Relaxed structures: SnGe2

In SnGe2, every Sn atom was replaced by Si or Pb. Each began in the structure of SnGe2, and the atoms and the lattice relaxed within its symmetry.

SnGe2 (P3m1), relaxed in PBEsol (VASP):
{"group": "P3m1", "cell": {"a": 4.209, "c": 20.876}, "sites": [["Ge", "1a", 0, 0, 0.5195], ["Ge", "1a", 0, 0, 0.8631], ["Ge", "1b", "1/3", "2/3", 0.0354], ["Ge", "1b", "1/3", "2/3", 0.1529], ["Ge", "1b", "1/3", "2/3", 0.555], ["Ge", "1b", "1/3", "2/3", 0.6735], ["Ge", "1c", "2/3", "1/3", 0.7091], ["Ge", "1c", "2/3", "1/3", 0.8276], ["Sn", "1a", 0, 0, 0.393], ["Sn", "1a", 0, 0, 0.9902], ["Sn", "1c", "2/3", "1/3", 0.1981], ["Sn", "1c", "2/3", "1/3", 0.3325]]}

SnGe2 (P3m1), relaxed in r2SCAN (VASP):
{"group": "P3m1", "cell": {"a": 4.227, "c": 20.877}, "sites": [["Ge", "1a", 0, 0, 0.519], ["Ge", "1a", 0, 0, 0.8634], ["Ge", "1b", "1/3", "2/3", 0.0356], ["Ge", "1b", "1/3", "2/3", 0.1532], ["Ge", "1b", "1/3", "2/3", 0.5548], ["Ge", "1b", "1/3", "2/3", 0.6733], ["Ge", "1c", "2/3", "1/3", 0.7091], ["Ge", "1c", "2/3", "1/3", 0.8275], ["Sn", "1a", 0, 0, 0.3922], ["Sn", "1a", 0, 0, 0.9908], ["Sn", "1c", "2/3", "1/3", 0.1981], ["Sn", "1c", "2/3", "1/3", 0.3331]]}

SiGe2 (P3m1), relaxed in PBEsol (VASP):
{"group": "P3m1", "cell": {"a": 3.949, "c": 19.34}, "sites": [["Ge", "1a", 0, 0, 0.4947], ["Ge", "1a", 0, 0, 0.8787], ["Ge", "1b", "1/3", "2/3", 0.043], ["Ge", "1b", "1/3", "2/3", 0.1702], ["Ge", "1b", "1/3", "2/3", 0.5384], ["Ge", "1b", "1/3", "2/3", 0.665], ["Ge", "1c", "2/3", "1/3", 0.7084], ["Ge", "1c", "2/3", "1/3", 0.8351], ["Si", "1a", 0, 0, 0.0026], ["Si", "1a", 0, 0, 0.3706], ["Si", "1c", "2/3", "1/3", 0.2108], ["Si", "1c", "2/3", "1/3", 0.3324]]}

PbGe2 (P3m1), unstable to distortion according to a learned potential, relaxed in r2SCAN (VASP):
{"group": "P3m1", "cell": {"a": 4.063, "c": 23.803}, "sites": [["Ge", "1a", 0, 0, 0.5443], ["Ge", "1a", 0, 0, 0.8542], ["Ge", "1b", "1/3", "2/3", 0.0222], ["Ge", "1b", "1/3", "2/3", 0.1222], ["Ge", "1b", "1/3", "2/3", 0.5784], ["Ge", "1b", "1/3", "2/3", 0.6823], ["Ge", "1c", "2/3", "1/3", 0.7162], ["Ge", "1c", "2/3", "1/3", 0.8201], ["Pb", "1a", 0, 0, 0.4265], ["Pb", "1a", 0, 0, 0.9694], ["Pb", "1c", "2/3", "1/3", 0.1851], ["Pb", "1c", "2/3", "1/3", 0.3291]]}

PbGe2 (P3m1), held on the lattice of SnGe2, relaxed in PBEsol (VASP):
{"group": "P3m1", "cell": {"a": 4.209, "c": 20.876}, "sites": [["Ge", "1a", 0, 0, 0.5324], ["Ge", "1a", 0, 0, 0.8549], ["Ge", "1b", "1/3", "2/3", 0.0312], ["Ge", "1b", "1/3", "2/3", 0.1452], ["Ge", "1b", "1/3", "2/3", 0.5623], ["Ge", "1b", "1/3", "2/3", 0.6786], ["Ge", "1c", "2/3", "1/3", 0.7084], ["Ge", "1c", "2/3", "1/3", 0.8245], ["Pb", "1a", 0, 0, 0.4049], ["Pb", "1a", 0, 0, 0.9826], ["Pb", "1c", "2/3", "1/3", 0.1934], ["Pb", "1c", "2/3", "1/3", 0.3316]]}

PbGe2 (P3m1), held on the lattice of SnGe2, relaxed in r2SCAN (VASP):
{"group": "P3m1", "cell": {"a": 4.227, "c": 20.877}, "sites": [["Ge", "1a", 0, 0, 0.5301], ["Ge", "1a", 0, 0, 0.8563], ["Ge", "1b", "1/3", "2/3", 0.0323], ["Ge", "1b", "1/3", "2/3", 0.1464], ["Ge", "1b", "1/3", "2/3", 0.5612], ["Ge", "1b", "1/3", "2/3", 0.6774], ["Ge", "1c", "2/3", "1/3", 0.7087], ["Ge", "1c", "2/3", "1/3", 0.8249], ["Pb", "1a", 0, 0, 0.4022], ["Pb", "1a", 0, 0, 0.9844], ["Pb", "1c", "2/3", "1/3", 0.1942], ["Pb", "1c", "2/3", "1/3", 0.3319]]}
